Crystal record: HfNi3Ge2 (P63/mmc)

The starting structure is a calculated one from the Alexandria database (agm002296666).

How was it computed?
The geometry is from r2SCAN (our DFT code, 500 eV cutoff) under symmetry constraints. Single-point runs followed with the hybrid HSE06 (our DFT code). Values from PBEsol (our DFT code) and the machine-learned potential SevenNet-0 follow a separate relaxation.

Computing times, on virtual CPUs of a shared AMD EPYC server
Method | k-points | One run
r2SCAN (our DFT code) | 9×9×3 | 85 s on 1 CPU
r2SCAN (VASP) | 9×9×3 | not given
PBEsol (our DFT code) | 9×9×3 | 29 s on 1 CPU
r2SCAN+rVV10 (our DFT code) | 9×9×3 | 99 s on 2 CPUs
HSE06 (our DFT code) | 9×9×3 | 58 s on 8 CPUs
SevenNet-0 | n/a | under 1 s on 1 CPU
One run is the wall time to compute the 12-atom cell from scratch, at fixed geometry with those k-points, plus any analysis of its bands, orbitals and charges, which differs between methods.

The properties listed below are for a state with no moment on Ni. HSE06 tends to make a metal's bands too wide and its moments too large, so a GGA is often nearer to measurement. The density of states is a broadened average over interpolated bands, and can be 20% or more from the value at the Fermi level itself.

Where are the atoms?
The crystal is hexagonal, P63/mmc (No. 194), with a = 4.042 Å, c = 11.287 Å. Its sites are Ni 2a (0, 0, 0), 4f (1/3, 2/3, 0.1277); Ge 4f (2/3, 1/3, 0.0923); Hf 2b (0, 0, 1/4).

What does the calculation predict?
Property | r2SCAN | HSE06 | PBEsol | SevenNet-0
Formation energy (eV/atom) | −0.473 | n/a | −0.553 | −0.545
Volume per atom (Å³) | 13.31 | n/a | 13.16 | 13.65
Bulk modulus (GPa) | n/a | n/a | 185 | 158
Density of states within 0.4 eV of E_F (states/eV per atom) | 0.55 | 0.41 | 0.58 | n/a
Shear modulus (GPa) | n/a | n/a | 71 | 21
Debye temperature from elasticity (K) | n/a | n/a | 367 | 203
Highest phonon at Γ (cm⁻¹) | n/a | n/a | 262 | 222

It has no band gap in r2SCAN. It has none in HSE06 either.

What is known of its stability?
At 0 K, PBEsol finds no imaginary vibration at the zone centre.